Relaxed structures: RuB2

In RuB2, one Ru atom in 8 was replaced by Ca or Y. All runs used one cell of 24 atoms, in which the atoms and the lattice relaxed.

Ca substituting for Ru in RuB2 (Pmmn), 1 in 8, relaxed in r2SCAN:
{"group": "Fmm2", "cell": {"a": 9.351, "b": 11.474, "c": 8.313}, "sites": [["B", "8d", 0.095, 0, 0.668], ["B", "8d", 0.1024, 0, 0.1912], ["B", "16e", 0.0967, 0.2461, 0.6994], ["B", "16e", 0.1542, 0.1238, 0.5542], ["B", "16e", 0.1572, 0.127, 0.0698], ["Ca", "4a", 0, 0, 0.9205], ["Ru", "4a", 0, 0, 0.436], ["Ru", "8c", 0, 0.2499, 0.9606], ["Ru", "16e", 0.2491, 0.1253, 0.8025]]}

Ca substituting for Ru in RuB2 (Pmmn), 1 in 8, relaxed in PBEsol:
{"group": "Fmm2", "cell": {"a": 9.295, "b": 11.408, "c": 8.265}, "sites": [["B", "8d", 0.0959, 0, 0.6693], ["B", "8d", 0.1019, 0, 0.1909], ["B", "16e", 0.097, 0.2464, 0.699], ["B", "16e", 0.1539, 0.1239, 0.5544], ["B", "16e", 0.1565, 0.1269, 0.069], ["Ca", "4a", 0, 0, 0.9207], ["Ru", "4a", 0, 0, 0.4361], ["Ru", "8c", 0, 0.2496, 0.4587], ["Ru", "16e", 0.2491, 0.1253, 0.8039]]}

Ca substituting for Ru in RuB2 (Pmmn), 1 in 8, relaxed in HSE06:
{"group": "Fmm2", "cell": {"a": 9.31, "b": 11.377, "c": 8.283}, "sites": [["B", "8d", 0.0949, 0, 0.6695], ["B", "8d", 0.1031, 0, 0.1931], ["B", "16e", 0.0972, 0.246, 0.6999], ["B", "16e", 0.1537, 0.1233, 0.553], ["B", "16e", 0.1576, 0.1266, 0.069], ["Ca", "4a", 0, 0, 0.9207], ["Ru", "4a", 0, 0, 0.4369], ["Ru", "8c", 0, 0.2494, 0.9605], ["Ru", "16e", 0.2489, 0.125, 0.8021]]}

Y substituting for Ru in RuB2 (Pmmn), 1 in 8, relaxed in r2SCAN:
{"group": "Fmm2", "cell": {"a": 9.344, "b": 11.575, "c": 8.33}, "sites": [["B", "8d", 0.0965, 0, 0.6661], ["B", "8d", 0.1021, 0, 0.19], ["B", "16e", 0.0969, 0.246, 0.6986], ["B", "16e", 0.1543, 0.124, 0.5539], ["B", "16e", 0.1567, 0.1283, 0.0715], ["Ru", "4a", 0, 0, 0.4363], ["Ru", "8c", 0, 0.2474, 0.4599], ["Ru", "16e", 0.2483, 0.1268, 0.8033], ["Y", "4a", 0, 0, 0.9225]]}

Y substituting for Ru in RuB2 (Pmmn), 1 in 8, relaxed in PBEsol:
{"group": "Fmm2", "cell": {"a": 9.29, "b": 11.506, "c": 8.286}, "sites": [["B", "8d", 0.0974, 0, 0.6672], ["B", "8d", 0.1018, 0, 0.19], ["B", "16e", 0.0971, 0.2461, 0.6983], ["B", "16e", 0.154, 0.1241, 0.554], ["B", "16e", 0.156, 0.1283, 0.0708], ["Ru", "4a", 0, 0, 0.4362], ["Ru", "8c", 0, 0.2471, 0.458], ["Ru", "16e", 0.2485, 0.1267, 0.8046], ["Y", "4a", 0, 0, 0.9226]]}

Y substituting for Ru in RuB2 (Pmmn), 1 in 8, relaxed in HSE06:
{"group": "Fmm2", "cell": {"a": 9.29, "b": 11.484, "c": 8.302}, "sites": [["B", "8d", 0.0968, 0, 0.6672], ["B", "8d", 0.1021, 0, 0.1911], ["B", "16e", 0.0974, 0.2457, 0.6995], ["B", "16e", 0.1539, 0.1236, 0.5529], ["B", "16e", 0.1567, 0.1283, 0.0708], ["Ru", "4a", 0, 0, 0.4368], ["Ru", "8c", 0, 0.2474, 0.46], ["Ru", "16e", 0.2483, 0.1262, 0.803], ["Y", "4a", 0, 0, 0.9219]]}
